Relaxed structures: In

Films of In with (10-10) faces were cut to different thicknesses. Each has the bulk's composition, and bare surfaces. The in-plane lattice was held at the bulk's, and all atoms relaxed.

In (P63/mmc), relaxed in PBEsol (GPAW):
{"group": "P6_3/mmc", "cell": {"a": 3.287, "c": 10.805}, "sites": [["In", "2a", 0, 0, 0], ["In", "2c", "1/3", "2/3", 0.25]]}

The (10-10) surface of In (P63/mmc), 5.7 Å film, relaxed in PBEsol (GPAW):
8
Lattice="3.2863 0 0 0 10.8072 0 0 0 17.7663" pbc="T T F"
In 0 2.702 6.885
In 1.643 5.425 7.48
In 1.643 10.786 7.48
In 0 8.105 8.058
In 1.643 2.702 9.709
In 0 0.022 10.286
In 0 5.382 10.286
In 1.643 8.105 10.881

The (10-10) surface of In (P63/mmc), 8.6 Å film, relaxed in PBEsol (GPAW):
12
Lattice="3.2863 0 0 0 10.8072 0 0 0 20.6261" pbc="T T F"
In 0 2.702 6.587
In 1.643 0.017 7.459
In 1.643 5.386 7.459
In 0 8.105 8.276
In 1.643 2.702 9.455
In 0 0 10.313
In 0 5.404 10.313
In 1.643 8.105 11.172
In 0 2.702 12.35
In 1.643 5.421 13.167
In 1.643 10.79 13.167
In 0 8.105 14.039

The (10-10) surface of In (P63/mmc), 11.4 Å film, relaxed in PBEsol (GPAW):
16
Lattice="3.2863 0 0 0 10.8072 0 0 0 23.4859" pbc="T T F"
In 0 2.702 6.581
In 1.643 5.413 7.55
In 1.643 10.797 7.55
In 0 8.105 8.398
In 1.643 2.702 9.377
In 0 0.04 10.356
In 0 5.363 10.356
In 1.643 8.105 11.261
In 0 2.702 12.224
In 1.643 5.444 13.13
In 1.643 10.767 13.13
In 0 8.105 14.109
In 1.643 2.702 15.088
In 0 0.01 15.936
In 0 5.394 15.936
In 1.643 8.105 16.905
